Relaxed structures: TiS

In TiS, a fraction x of the Ti atoms was replaced by Co. Every composition used one cell of 12 atoms with 6 of these sites, and the atoms and the lattice relaxed.

TiS (P63/mmc), relaxed in HSE03:
{"group": "P6_3/mmc", "cell": {"a": 3.218, "c": 6.446}, "sites": [["S", "2c", "1/3", "2/3", 0.25], ["Ti", "2a", 0, 0, 0]]}

Ti2CoS3 (P6322), spin-polarized, not the ground state, unstable to distortion according to a learned potential, relaxed in PBEsol:
{"group": "P6_322", "cell": {"a": 5.725, "c": 5.942}, "sites": [["Co", "2d", "1/3", "2/3", 0.75], ["S", "6g", 0, 0.3395, 0], ["Ti", "2b", 0, 0, 0.25], ["Ti", "2c", "1/3", "2/3", 0.25]]}

TiCoS2 (P-31m), spin-polarized, unstable to distortion according to a learned potential, relaxed in PBEsol (doubtful):
{"group": "P-31m", "cell": {"a": 5.718, "c": 5.795}, "sites": [["Co", "1a", 0, 0, 0], ["Co", "2d", "1/3", "2/3", 0.5], ["S", "6k", 0, 0.3373, 0.2587], ["Ti", "1b", 0, 0, 0.5], ["Ti", "2c", "1/3", "2/3", 0]]}

TiCoS2 (P-31m), spin-polarized, unstable to distortion according to a learned potential, relaxed in r2SCAN+rVV10:
{"group": "P-31m", "cell": {"a": 6.04, "c": 5.697}, "sites": [["Co", "1a", 0, 0, 0], ["Co", "2d", "1/3", "2/3", 0.5], ["S", "6k", 0, 0.3337, 0.7462], ["Ti", "1b", 0, 0, 0.5], ["Ti", "2c", "1/3", "2/3", 0]]}

TiCo5S6 (P-31m), unstable to distortion according to a learned potential, relaxed in PBEsol:
{"group": "P-31m", "cell": {"a": 5.72, "c": 5.271}, "sites": [["Co", "1a", 0, 0, 0], ["Co", "2c", "1/3", "2/3", 0], ["Co", "2d", "1/3", "2/3", 0.5], ["S", "6k", 0, 0.3414, 0.7637], ["Ti", "1b", 0, 0, 0.5]]}

TiCo5S6 (P-31m), unstable to distortion according to a learned potential, relaxed in HSE06:
{"group": "P-31m", "cell": {"a": 5.693, "c": 5.451}, "sites": [["Co", "1a", 0, 0, 0], ["Co", "2c", "1/3", "2/3", 0], ["Co", "2d", "1/3", "2/3", 0.5], ["S", "6k", 0, 0.3403, 0.7609], ["Ti", "1b", 0, 0, 0.5]]}

CoS (P63/mmc), relaxed in HSE03:
{"group": "P6_3/mmc", "cell": {"a": 3.274, "c": 5.287}, "sites": [["Co", "2a", 0, 0, 0], ["S", "2c", "1/3", "2/3", 0.25]]}

CoS (P63/mmc), relaxed in HSE06:
{"group": "P6_3/mmc", "cell": {"a": 3.27, "c": 5.283}, "sites": [["Co", "2a", 0, 0, 0], ["S", "2c", "1/3", "2/3", 0.25]]}
